Relaxed structures: ScInN2

In ScInN2, one Sc atom in 7 was replaced by Al or Hf. All runs used one cell of 28 atoms, in which the atoms and the lattice relaxed.

Al substituting for Sc in ScInN2 (R-3m), 1 in 7, relaxed in PBE (VASP):
{"group": "R-3", "cell": {"a": 8.631, "c": 15.736}, "sites": [["Al", "3b", 0, 0, 0.5], ["In", "3a", 0, 0, 0], ["In", "18f", 0.0472, 0.2362, 0.6656], ["N", "6c", 0, 0, 0.2449], ["N", "18f", 0.0459, 0.2272, 0.4236], ["N", "18f", 0.05, 0.2396, 0.9127], ["Sc", "18f", 0.0493, 0.2407, 0.1665]]}

Hf substituting for Sc in ScInN2 (R-3m), 1 in 7, relaxed in PBE (VASP):
{"group": "R-3", "cell": {"a": 8.68, "c": 15.904}, "sites": [["Hf", "3a", 0, 0, 0], ["In", "3b", 0, 0, 0.5], ["In", "18f", 0.0476, 0.8079, 0.1678], ["N", "6c", 0, 0, 0.2536], ["N", "18f", 0.0469, 0.8135, 0.9221], ["N", "18f", 0.0483, 0.8095, 0.4129], ["Sc", "18f", 0.0462, 0.81, 0.6665]]}
